Relaxed structures: Mg5Zn3

In Mg5Zn3, one Zn atom in 12 (next to 8 Mg and 4 Zn) was replaced by Ga, Sn or Au. All runs used one cell of 32 atoms, in which the atoms and the lattice relaxed.

Mg5Zn3 (C2/m), relaxed in PBEsol:
{"group": "C2/m", "cell": {"a": 6.183, "b": 6.162, "c": 8.372, "beta": 111.65}, "sites": [["Mg", "2a", 0, 0, 0], ["Mg", "8j", 0.1148, 0.2502, 0.7298], ["Zn", "2b", 0, 0.5, 0], ["Zn", "4i", 0.2474, 0, 0.4962]]}

Mg5Zn3 (C2/m), relaxed in r2SCAN:
{"group": "C2/m", "cell": {"a": 6.199, "b": 6.193, "c": 8.348, "beta": 111.67}, "sites": [["Mg", "2a", 0, 0, 0], ["Mg", "8j", 0.1147, 0.2502, 0.7297], ["Zn", "2b", 0, 0.5, 0], ["Zn", "4i", 0.2469, 0, 0.4956]]}

Mg5Zn3 (C2/m), relaxed in HSE06:
{"group": "C2/m", "cell": {"a": 6.271, "b": 6.246, "c": 8.478, "beta": 111.59}, "sites": [["Mg", "2a", 0, 0, 0], ["Mg", "8j", 0.1154, 0.2502, 0.7314], ["Zn", "2b", 0, 0.5, 0], ["Zn", "4i", 0.2474, 0, 0.4963]]}

Ga substituting for Zn (next to 8 Mg and 4 Zn) in Mg5Zn3 (C2/m), 1 in 12, relaxed in PBEsol:
32
Lattice="-2.1831 -2.1831 -7.7757 8.7532 0.0187 -0.011 -0.0187 -8.7532 0.011" pbc="T T T"
Zn 4.368 -8.731 -7.773
Mg 2.177 -6.558 -7.77
Zn 0.004 -4.367 -7.773
Zn 4.374 -4.361 -7.777
Mg 2.177 -8.739 -5.67
Mg 6.554 -8.721 -5.687
Mg -0.004 -6.557 -5.67
Mg 4.366 -6.551 -5.683
Mg 2.183 -4.369 -5.683
Mg 6.564 -4.369 -5.705
Mg 0.013 -2.18 -5.687
Mg 4.365 -2.17 -5.705
Zn 4.357 -8.733 -3.856
Zn 2.178 -6.557 -3.917
Zn 6.552 -6.543 -3.92
Zn 0.002 -4.377 -3.856
Zn 4.368 -4.366 -3.866
Zn 2.192 -2.183 -3.92
Ga 6.558 -2.176 -3.916
Zn -0.002 -8.737 -3.849
Mg 2.176 -8.739 -2.096
Mg 6.548 -8.721 -2.082
Mg -0.005 -6.558 -2.096
Mg 4.359 -6.551 -2.1
Mg 2.183 -4.376 -2.1
Mg 6.556 -4.374 -2.081
Mg 0.014 -2.186 -2.082
Mg 4.36 -2.178 -2.081
Mg -0.011 -8.745 0.007
Mg 4.35 -8.737 0.002
Zn 2.176 -6.558 0.002
Mg -0.003 -4.385 0.002

Ga substituting for Zn (next to 8 Mg and 4 Zn) in Mg5Zn3 (C2/m), 1 in 12, relaxed in r2SCAN:
32
Lattice="-2.2009 -2.2009 -7.7377 8.7952 0.0245 -0.0043 -0.0245 -8.7952 0.0043" pbc="T T T"
Zn 4.379 -8.777 -7.735
Mg 2.184 -6.587 -7.735
Zn -0.006 -4.392 -7.735
Zn 4.387 -4.384 -7.733
Mg 6.576 -8.762 -5.656
Mg 6.588 -4.39 -5.664
Mg 0.009 -2.194 -5.656
Mg 4.38 -2.183 -5.664
Mg 2.178 -8.784 -5.65
Mg -0.013 -6.593 -5.65
Mg 4.379 -6.583 -5.649
Mg 2.188 -4.391 -5.649
Zn 2.177 -6.594 -3.901
Zn 6.579 -6.576 -3.904
Zn 2.195 -2.192 -3.904
Ga 6.586 -2.185 -3.901
Zn -0.003 -8.774 -3.833
Zn 4.363 -8.769 -3.833
Zn 0.002 -4.408 -3.833
Zn 4.381 -4.39 -3.838
Mg 2.177 -8.784 -2.085
Mg 6.573 -8.763 -2.084
Mg -0.013 -6.593 -2.085
Mg 4.376 -6.582 -2.089
Mg 2.189 -4.395 -2.089
Mg 6.583 -4.391 -2.079
Mg 0.008 -2.197 -2.084
Mg 4.379 -2.187 -2.079
Mg -0.023 -8.794 0.002
Mg 4.371 -8.782 -0.002
Zn 2.181 -6.59 -0.001
Mg -0.012 -4.399 -0.002

Ga substituting for Zn (next to 8 Mg and 4 Zn) in Mg5Zn3 (C2/m), 1 in 12, relaxed in HSE06:
32
Lattice="-2.2072 -2.2072 -7.8874 8.8612 0.0264 -0.0165 -0.0264 -8.8612 0.0165" pbc="T T T"
Zn 4.419 -8.831 -7.885
Mg 2.212 -6.622 -7.887
Zn 0.004 -4.415 -7.885
Zn 4.43 -4.405 -7.889
Mg 2.2 -8.839 -5.773
Mg 6.63 -8.823 -5.782
Mg -0.004 -6.635 -5.773
Mg 4.416 -6.625 -5.775
Mg 2.21 -4.419 -5.775
Mg 6.644 -4.411 -5.791
Mg 0.012 -2.205 -5.782
Mg 4.424 -2.19 -5.791
Zn 2.198 -6.637 -3.964
Zn 6.634 -6.617 -3.976
Zn 2.217 -2.201 -3.976
Ga 6.643 -2.192 -3.983
Zn 0.001 -8.833 -3.905
Zn 4.395 -8.827 -3.912
Zn 0.008 -4.44 -3.912
Zn 4.414 -4.421 -3.92
Mg 2.196 -8.845 -2.099
Mg 6.623 -8.829 -2.112
Mg -0.01 -6.639 -2.099
Mg 4.41 -6.629 -2.108
Mg 2.206 -4.425 -2.108
Mg 6.636 -4.412 -2.113
Mg 0.006 -2.212 -2.112
Mg 4.422 -2.199 -2.113
Zn 2.197 -6.637 0.006
Mg 8.846 -4.404 -0.01
Mg -0.002 -0.002 -0.004
Mg 4.431 0.011 -0.01

Sn substituting for Zn (next to 8 Mg and 4 Zn) in Mg5Zn3 (C2/m), 1 in 12, relaxed in PBEsol:
32
Lattice="-2.1819 -2.1819 -7.9056 8.7591 0.0064 -0.0105 -0.0064 -8.7591 0.0105" pbc="T T T"
Zn 4.382 -8.742 -7.878
Mg 2.129 -6.624 -7.87
Zn 0.011 -4.371 -7.878
Zn 4.376 -4.377 -7.909
Mg 6.578 -4.421 -5.902
Mg 4.332 -2.175 -5.902
Mg 6.574 -8.694 -5.82
Mg 4.38 -6.566 -5.826
Mg 2.187 -4.372 -5.826
Mg 0.058 -2.178 -5.82
Mg 2.186 -8.751 -5.709
Mg 0.002 -6.567 -5.709
Zn 2.229 -6.524 -4.007
Zn 6.527 -6.538 -3.979
Zn 4.364 -4.389 -3.955
Zn 2.215 -2.225 -3.979
Zn -0.019 -8.772 -3.898
Zn 4.397 -8.737 -3.928
Zn 0.015 -4.356 -3.928
Sn 6.552 -2.201 -3.948
Mg 2.195 -8.732 -2.194
Mg 0.021 -6.557 -2.194
Mg 4.355 -6.553 -2.15
Mg 2.2 -4.398 -2.15
Mg 6.561 -8.672 -2.021
Mg 6.556 -4.448 -2.011
Mg 0.08 -2.192 -2.021
Mg 4.305 -2.197 -2.011
Mg 0.06 -8.693 -0.011
Mg 4.31 -8.691 -0.015
Zn 2.189 -6.564 -0.001
Mg 0.061 -4.442 -0.015

Sn substituting for Zn (next to 8 Mg and 4 Zn) in Mg5Zn3 (C2/m), 1 in 12, relaxed in r2SCAN:
32
Lattice="-2.1887 -2.1887 -7.9427 8.7607 0.0205 -0.0073 -0.0205 -8.7607 0.0073" pbc="T T T"
Zn 4.368 -8.741 -7.916
Mg 2.112 -6.628 -7.903
Zn -0.001 -4.372 -7.916
Zn 4.368 -4.372 -7.939
Mg 4.372 -6.562 -5.863
Mg 2.178 -4.369 -5.863
Mg 6.57 -4.411 -5.925
Mg 4.33 -2.17 -5.925
Mg 6.562 -8.691 -5.849
Mg 0.049 -2.178 -5.849
Mg 2.169 -8.753 -5.727
Mg -0.013 -6.571 -5.727
Zn 2.226 -6.514 -4.033
Zn 6.508 -6.539 -4.001
Zn 4.347 -4.394 -3.973
Zn 2.201 -2.232 -4.001
Sn 6.55 -2.19 -3.966
Zn -0.036 -8.777 -3.911
Zn 4.386 -8.719 -3.944
Zn 0.021 -4.354 -3.944
Mg 2.183 -8.732 -2.213
Mg 0.008 -6.558 -2.213
Mg 4.346 -6.546 -2.155
Mg 2.194 -4.395 -2.155
Mg 6.547 -8.669 -2.028
Mg 6.547 -4.437 -2.022
Mg 0.071 -2.194 -2.028
Mg 4.303 -2.194 -2.022
Mg 0.048 -8.692 -0.022
Mg 4.297 -8.685 -0.017
Zn 2.179 -6.561 -0.001
Mg 0.055 -4.444 -0.017

Sn substituting for Zn (next to 8 Mg and 4 Zn) in Mg5Zn3 (C2/m), 1 in 12, relaxed in HSE06:
32
Lattice="-2.1807 -2.1807 -8.286 8.7232 -0.0362 0.0094 0.0362 -8.7232 -0.0094" pbc="T T T"
Zn 4.399 -8.758 -8.266
Mg 2.178 -6.581 -8.265
Zn 0.002 -4.36 -8.266
Zn 4.378 -4.381 -8.273
Mg 6.571 -8.711 -6.122
Mg 4.38 -6.564 -6.084
Mg 2.196 -4.38 -6.084
Mg 6.554 -4.44 -6.137
Mg 0.048 -2.188 -6.122
Mg 4.319 -2.206 -6.137
Mg 2.214 -8.738 -6.045
Mg 0.022 -6.546 -6.045
Zn 6.544 -6.568 -4.16
Zn 2.216 -6.543 -4.174
Zn 2.191 -2.216 -4.16
Zn 0.05 -8.71 -4.129
Zn 4.382 -8.715 -4.124
Zn 0.045 -4.377 -4.124
Zn 4.346 -4.413 -4.118
Sn 6.539 -2.221 -4.148
Mg 2.215 -8.729 -2.252
Mg 0.031 -6.545 -2.252
Mg 6.576 -8.701 -2.155
Mg 4.375 -6.56 -2.22
Mg 2.2 -4.385 -2.22
Mg 0.058 -2.184 -2.155
Mg 6.557 -4.445 -2.136
Mg 4.314 -2.203 -2.136
Mg 0.053 -8.707 -0.025
Mg 4.38 -8.72 -0.022
Zn 2.204 -6.556 -0.012
Mg 0.039 -4.38 -0.022

Au substituting for Zn (next to 8 Mg and 4 Zn) in Mg5Zn3 (C2/m), 1 in 12, relaxed in PBEsol:
32
Lattice="-2.2033 -2.2033 -7.6959 8.7797 0.0048 0.0085 -0.0048 -8.7797 -0.0085" pbc="T T T"
Zn -0.015 -8.79 -7.696
Mg 6.542 -6.558 -7.691
Zn 4.382 -4.393 -7.669
Mg 2.217 -2.233 -7.691
Mg 6.546 -2.229 -7.682
Mg 2.189 -8.782 -5.654
Mg -0.007 -6.586 -5.654
Mg 6.574 -8.777 -5.613
Mg 4.38 -6.585 -5.598
Mg 2.19 -4.394 -5.598
Mg 6.576 -4.393 -5.568
Mg -0.002 -2.201 -5.613
Mg 4.382 -2.199 -5.568
Zn 2.172 -6.603 -3.857
Zn 6.589 -6.594 -3.872
Zn 2.181 -2.186 -3.872
Au 6.59 -2.185 -3.919
Zn 0.035 -8.74 -3.835
Zn 4.341 -8.743 -3.818
Zn 0.032 -4.433 -3.818
Zn 4.348 -4.427 -3.799
Mg 6.58 -8.801 -2.129
Mg 4.396 -6.589 -2.052
Mg 2.185 -4.379 -2.052
Mg 6.583 -4.366 -2.127
Mg -0.026 -2.194 -2.129
Mg 4.409 -2.192 -2.127
Mg 2.183 -8.795 -2.048
Mg -0.02 -6.592 -2.048
Zn 6.582 -6.582 0
Mg 4.42 -4.355 -0.019
Zn 2.193 -2.193 0

Au substituting for Zn (next to 8 Mg and 4 Zn) in Mg5Zn3 (C2/m), 1 in 12, relaxed in r2SCAN:
32
Lattice="-2.21 -2.21 -7.6832 8.8104 0.0027 0.0079 -0.0027 -8.8104 -0.0079" pbc="T T T"
Zn -0.012 -8.82 -7.682
Mg 6.564 -6.58 -7.678
Zn 4.399 -4.409 -7.656
Mg 2.228 -2.244 -7.678
Mg 6.568 -2.24 -7.668
Mg 2.199 -8.813 -5.645
Mg 6.599 -8.809 -5.603
Mg -0.005 -6.609 -5.645
Mg 4.397 -6.608 -5.587
Mg 2.2 -4.411 -5.587
Mg 6.599 -4.41 -5.555
Mg -0.001 -2.209 -5.603
Mg 4.398 -2.209 -5.555
Zn 2.182 -6.626 -3.851
Zn 6.614 -6.619 -3.868
Zn 2.188 -2.194 -3.868
Au 6.614 -2.193 -3.92
Zn 0.04 -8.767 -3.826
Zn 4.356 -8.771 -3.808
Zn 0.036 -4.452 -3.808
Zn 4.361 -4.447 -3.789
Mg 6.607 -8.834 -2.128
Mg 6.608 -4.381 -2.128
Mg -0.026 -2.201 -2.128
Mg 4.426 -2.2 -2.128
Mg 2.192 -8.826 -2.043
Mg -0.019 -6.615 -2.043
Mg 4.414 -6.614 -2.047
Mg 2.194 -4.393 -2.047
Zn 6.607 -6.607 -0.002
Mg 4.438 -4.369 -0.021
Zn 2.201 -2.201 -0.002

Au substituting for Zn (next to 8 Mg and 4 Zn) in Mg5Zn3 (C2/m), 1 in 12, relaxed in HSE06:
32
Lattice="-2.2378 -2.2378 -7.7829 8.9012 0.0105 0.0115 -0.0105 -8.9012 -0.0115" pbc="T T T"
Zn -0.027 -8.917 -7.783
Mg 6.617 -6.638 -7.774
Zn 4.44 -4.45 -7.753
Mg 2.252 -2.274 -7.774
Mg 6.622 -2.268 -7.766
Mg 2.213 -8.903 -5.74
Mg 6.655 -8.903 -5.678
Mg -0.013 -6.678 -5.74
Mg 4.436 -6.673 -5.668
Mg 2.218 -4.455 -5.668
Mg -0.012 -2.235 -5.678
Mg 6.661 -4.444 -5.62
Mg 4.446 -2.23 -5.62
Au 6.68 -2.21 -3.969
Zn 0.036 -8.855 -3.887
Zn 4.385 -8.855 -3.863
Zn 2.195 -6.696 -3.894
Zn 6.678 -6.684 -3.913
Zn 0.036 -4.506 -3.863
Zn 2.207 -2.213 -3.913
Zn 4.396 -4.495 -3.837
Mg 6.666 -8.93 -2.162
Mg 6.673 -4.412 -2.158
Mg -0.04 -2.225 -2.162
Mg 4.479 -2.218 -2.158
Mg 2.205 -8.92 -2.054
Mg -0.029 -6.686 -2.054
Mg 4.456 -6.681 -2.056
Mg 2.21 -4.435 -2.056
Zn 6.671 -6.671 0
Mg 4.488 -4.403 -0.025
Zn 2.22 -2.22 0
